Relaxed structures: VPt12Au3

One point defect at a time was put into VPt12Au3: Pt vacancy (site 1 of 5); Pt vacancy (site 2 of 5). The perfect cell has 32 atoms. Its lattice was held, and the atoms relaxed.

A neutral Pt vacancy (site 1 of 5) in VPt12Au3 (P4/mmm), 32-atom cell, relaxed in r2SCAN:
{"group": "I4/mmm", "cell": {"a": 5.594, "c": 31.672}, "sites": [["Au", "4d", 0, 0.5, 0.25], ["Au", "8g", 0, 0.5, 0.1213], ["Pt", "2a", 0, 0, 0], ["Pt", "4e", 0, 0, 0.1228], ["Pt", "4e", 0, 0, 0.2504], ["Pt", "4e", 0, 0, 0.3792], ["Pt", "16m", 0.2424, 0.2424, 0.4452], ["Pt", "16m", 0.2498, 0.2498, 0.314], ["V", "4c", 0, 0.5, 0]]}

A neutral Pt vacancy (site 1 of 5) in VPt12Au3 (P4/mmm), 32-atom cell, relaxed in PBEsol:
{"group": "I4/mmm", "cell": {"a": 5.556, "c": 31.524}, "sites": [["Au", "4d", 0, 0.5, 0.25], ["Au", "8g", 0, 0.5, 0.1215], ["Pt", "2a", 0, 0, 0], ["Pt", "4e", 0, 0, 0.1224], ["Pt", "4e", 0, 0, 0.2503], ["Pt", "4e", 0, 0, 0.379], ["Pt", "16m", 0.2428, 0.2428, 0.4447], ["Pt", "16m", 0.25, 0.25, 0.314], ["V", "4c", 0, 0.5, 0]]}

A neutral Pt vacancy (site 2 of 5) in VPt12Au3 (P4/mmm), 32-atom cell, relaxed in r2SCAN:
{"group": "I4/mmm", "cell": {"a": 5.594, "c": 31.672}, "sites": [["Au", "4c", 0, 0.5, 0], ["Au", "8g", 0, 0.5, 0.1258], ["Pt", "2a", 0, 0, 0], ["Pt", "4e", 0, 0, 0.1278], ["Pt", "4e", 0, 0, 0.2502], ["Pt", "4e", 0, 0, 0.3735], ["Pt", "16m", 0.2471, 0.2471, 0.4377], ["Pt", "16m", 0.25, 0.25, 0.3081], ["V", "4d", 0, 0.5, 0.25]]}

A neutral Pt vacancy (site 2 of 5) in VPt12Au3 (P4/mmm), 32-atom cell, relaxed in PBEsol:
{"group": "I4/mmm", "cell": {"a": 5.556, "c": 31.524}, "sites": [["Au", "4c", 0, 0.5, 0], ["Au", "8g", 0, 0.5, 0.1257], ["Pt", "2a", 0, 0, 0], ["Pt", "4e", 0, 0, 0.1273], ["Pt", "4e", 0, 0, 0.2502], ["Pt", "4e", 0, 0, 0.3737], ["Pt", "16m", 0.2473, 0.2473, 0.4378], ["Pt", "16m", 0.25, 0.25, 0.1916], ["V", "4d", 0, 0.5, 0.25]]}
